Relaxed structures: Na5Cl4Br

Biaxial strain was applied to Na5Cl4Br in the (11-20) plane. Positive strain is tensile. Indices refer to the conventional cell of the ordered crystal (R-3m). On the cubic axes of the simpler crystal in which Cl and Br aren't told apart, (11-20) is of the type {110}. The atoms and the rest of the lattice relaxed, so that the only stress is the imposed one.

Na5Cl4Br (R-3m), relaxed in PBEsol (Quantum ESPRESSO):
{"group": "R-3m", "cell": {"a": 4.013, "c": 49.167}, "sites": [["Br", "3b", 0, 0, 0.5], ["Cl", "6c", 0, 0, 0.0978], ["Cl", "6c", 0, 0, 0.3007], ["Na", "3a", 0, 0, 0], ["Na", "6c", 0, 0, 0.2029], ["Na", "6c", 0, 0, 0.3985]]}

Na5Cl4Br (R-3m), -1.2% biaxial strain in the (11-20) plane, relaxed in PBEsol (Quantum ESPRESSO):
{"group": "C2/m", "cell": {"a": 6.868, "b": 4.05, "c": 16.353, "beta": 98.05}, "sites": [["Br", "2d", 0, 0.5, 0.5], ["Cl", "4i", 0.0984, 0, 0.2935], ["Cl", "4i", 0.1995, 0.5, 0.0978], ["Na", "2a", 0, 0, 0], ["Na", "4i", 0.1011, 0.5, 0.8044], ["Na", "4i", 0.2022, 0, 0.6087]]}

Na5Cl4Br (R-3m), +1.2% biaxial strain in the (11-20) plane, relaxed in PBEsol (Quantum ESPRESSO):
{"group": "C2/m", "cell": {"a": 7.035, "b": 3.979, "c": 16.751, "beta": 98.05}, "sites": [["Br", "2d", 0, 0.5, 0.5], ["Cl", "4i", 0.0972, 0, 0.2936], ["Cl", "4i", 0.1991, 0.5, 0.0979], ["Na", "2a", 0, 0, 0], ["Na", "4i", 0.1018, 0.5, 0.8043], ["Na", "4i", 0.2037, 0, 0.6084]]}

Na5Cl4Br (R-3m), +2.4% biaxial strain in the (11-20) plane, relaxed in PBEsol (Quantum ESPRESSO):
{"group": "C2/m", "cell": {"a": 7.118, "b": 3.948, "c": 16.949, "beta": 98.05}, "sites": [["Br", "2d", 0, 0.5, 0.5], ["Cl", "4i", 0.0966, 0, 0.2937], ["Cl", "4i", 0.1989, 0.5, 0.0979], ["Na", "2a", 0, 0, 0], ["Na", "4i", 0.1022, 0.5, 0.8042], ["Na", "4i", 0.2046, 0, 0.6083]]}

Na5Cl4Br (R-3m), +2.4% biaxial strain in the (11-20) plane, other dimensions held, relaxed in PBEsol (Quantum ESPRESSO):
{"group": "C2/m", "cell": {"a": 7.118, "b": 4.013, "c": 16.949, "beta": 98.05}, "sites": [["Br", "2d", 0, 0.5, 0.5], ["Cl", "4i", 0.0971, 0, 0.2937], ["Cl", "4i", 0.199, 0.5, 0.0979], ["Na", "2a", 0, 0, 0], ["Na", "4i", 0.1019, 0.5, 0.8042], ["Na", "4i", 0.2039, 0, 0.6082]]}
